Relaxed structures: ZrTi3O8

Shear strain was applied to ZrTi3O8 between [001] and [010]. The strain is the decrease of the right angle between them, in hundredths of a radian. Indices refer to the conventional cell of the ordered crystal (Cm). On the tetragonal axes of the simpler crystal in which Ti and Zr aren't told apart, [001] is of the type <100> and [010] is of the type <100>. Only the atoms relaxed in the strained cells.

ZrTi3O8 (Cm), relaxed in PBE (VASP):
{"group": "Cm", "cell": {"a": 10.696, "b": 3.871, "c": 7.722, "beta": 110.86}, "sites": [["O", "2a", 0.0291, 0.5, 0.0155], ["O", "2a", 0.0516, 0.5, 0.5256], ["O", "2a", 0.1911, 0, 0.0965], ["O", "2a", 0.2076, 0, 0.6041], ["O", "2a", 0.2969, 0.5, 0.8919], ["O", "2a", 0.3027, 0.5, 0.413], ["O", "2a", 0.4607, 0.5, 0.7287], ["O", "2a", 0.4614, 0.5, 0.2369], ["Ti", "2a", 0.008, 0, 0.4987], ["Ti", "2a", 0.2506, 0.5, 0.6251], ["Ti", "2a", 0.493, 0.5, 0.9845], ["Zr", "2a", 0.2474, 0.5, 0.1295]]}

ZrTi3O8 (Cm), +1.5% shear strain between [001] and [010], relaxed in PBE (VASP) (doubtful: the cells may differ in a second way, such as a distortion that only some of them made, so their differences needn't come from the stated change):
12
Lattice="1.89 -1.9213 4.9975 1.9191 1.9498 4.9975 -7.7217 -0.0579 -0.0003" pbc="T T T"
O -5.75 -0.039 0.387
O -1.948 -0.007 0.395
O -3.784 -0.019 1.972
O -0.063 -0.006 2.033
Zr -5.762 -0.036 2.517
Ti -1.947 0.015 2.488
O -1.956 -0.006 4.481
O -5.807 -0.031 4.71
Ti 1.837 1.864 5.068
O -0.04 0.006 7.92
O -3.897 -0.023 8.088
Ti -0.081 -0.001 9.914

ZrTi3O8 (Cm), +3% shear strain between [001] and [010], relaxed in PBE (VASP) (doubtful: the cells may differ in a second way, such as a distortion that only some of them made, so their differences needn't come from the stated change):
12
Lattice="1.8755 -1.907 4.9975 1.9336 1.9641 4.9975 -7.7217 -0.1158 -0.0003" pbc="T T T"
O -5.749 -0.082 0.387
O -1.948 -0.021 0.395
O -3.784 -0.044 1.972
O -0.063 -0.009 2.032
Zr -5.761 -0.081 2.518
Ti -1.946 0 2.489
O -1.955 -0.021 4.481
O -5.802 -0.076 4.71
Ti 1.848 1.876 5.069
O -0.041 0.006 7.92
O -3.901 -0.053 8.088
Ti -0.084 0.001 9.914

ZrTi3O8 (Cm), +4.5% shear strain between [001] and [010], relaxed in PBE (VASP) (doubtful: the cells may differ in a second way, such as a distortion that only some of them made, so their differences needn't come from the stated change):
12
Lattice="1.861 -1.8927 4.9975 1.9481 1.9784 4.9975 -7.7217 -0.1737 -0.0003" pbc="T T T"
O -5.747 -0.125 0.387
O -1.947 -0.032 0.395
O -3.784 -0.067 1.971
O -0.062 -0.015 2.032
Zr -5.761 -0.126 2.519
Ti -1.945 -0.01 2.489
O -1.954 -0.035 4.48
O -5.798 -0.122 4.709
Ti 1.86 1.891 5.069
O -0.042 0.005 7.92
O -3.904 -0.084 8.088
Ti -0.087 -0.002 9.914
